Crystal record: Ni2AgSi (Fm-3m)

This crystal was built from Ni2AgSn (Fm-3m; itself made from Ni3Sn by substitution) by replacing Sn by Si.

How was it computed?
Our DFT code relaxed the cell in PBEsol, with our DFT code's soft PAW datasets, plane waves to 420 eV, Gaussian smearing of 0.1 eV. A copy was also relaxed with the machine-learned potential PET-OMat-S and r2SCAN (VASP).

Computing times, on virtual CPUs of a shared Intel Xeon (Granite Rapids) server
Method | k-points | One run
PBEsol (our DFT code) | 10×10×10 | 10 s on 1 CPU
r2SCAN (VASP) | 10×10×10 | not given
PET-OMat-S | n/a | under 1 s on 1 CPU
One run is the wall time to compute the 4-atom cell from scratch, at fixed geometry with those k-points, plus any analysis of its bands, orbitals and charges, which differs between methods.

A machine-learned potential finds that this structure, once disturbed, distorts and gains at least 157 meV per atom. The density of states is a broadened average over interpolated bands, and can be 20% or more from the value at the Fermi level itself. PBEsol: This metal's shear constants change too much with the k-mesh or smearing to give. The properties listed below are for a state with no moment on Ni. The Fermi velocity is from interpolated bands, which at times puts it 10 to 20% too low.

Where are the atoms?
The crystal is cubic (Fm-3m). Its primitive cell in POSCAR format:
Ni2AgSi
1.0
0 2.8971 2.8971
2.8971 0 2.8971
2.8971 2.8971 0
Ni Ag Si
2 1 1
Direct
0.25 0.25 0.25
0.75 0.75 0.75
0.5 0.5 0.5
0 0 0

What does the calculation predict?
Formation energy (eV/atom): PBEsol gives −0.133, PET-OMat-S gives −0.067, r2SCAN gives −0.038
Volume per atom (Å³): PBEsol gives 12.16, PET-OMat-S gives 12.59, r2SCAN gives 12.29
Density of states at E_F (states/eV per atom): PBEsol gives 0.54, r2SCAN gives 0.51
Highest phonon at Γ (cm⁻¹): PBEsol gives 248, PET-OMat-S gives 235
Mean Fermi velocity (10⁵ m/s): PBEsol gives 6.1, r2SCAN gives 6.5

It has no band gap in PBEsol, and the states at the Fermi level are mainly Ni d.

What is known of its stability?
At 0 K, PET-OMat-S finds almost no stiffness against one strain.